Crystal record: Au2AgSn2 (P3m1)

This crystal was modelled from Pd2AgSn2 (P3m1; itself made from Pd2AuSn2 by substitution) by replacing Pd by Au.

We optimised the atoms and lattice with plane-wave PBEsol in GPAW, keeping the symmetry. For comparison we relaxed it with r2SCAN (VASP) and RPBE (VASP).

Computing times, on virtual CPUs of a shared server
Method | k-points | One run
PBEsol (GPAW) | 9×9×6 | 2.5 min on 2 CPUs
RPBE (VASP) | 9×9×6 | not given
r2SCAN (VASP) | 9×9×6 | not given
One run is the wall time to compute the 5-atom cell from scratch, at fixed geometry with those k-points, plus any analysis of its bands, orbitals and charges, which differs between methods.

The density of states is a broadened average over interpolated bands, and can be 20% or more from the value at the Fermi level itself.

The crystal is trigonal (P3m1). Its primitive cell in extended XYZ format, in Å:
5
Lattice="2.2569 -3.9091 0 -4.5139 0 0 0 0 -6.1641" pbc="T T T"
Au 0 -2.606 -1.034
Au -2.257 -1.303 -3.326
Ag -2.257 -1.303 -6.154
Sn 0 -2.606 -4.43
Sn 0 0 -2.009

Formation energy (eV/atom): PBEsol gives −0.081, r2SCAN gives −0.035, RPBE gives −0.082
Volume per atom (Å³): PBEsol gives 21.75, r2SCAN gives 22.34, RPBE gives 23.96
Density of states at E_F (states/eV per atom): PBEsol gives 0.36, r2SCAN gives 0.34, RPBE gives 0.39

It has no band gap in PBEsol. The machine-learned potential SevenNet-l3i5 has no result, as it relaxes the crystal to another structure.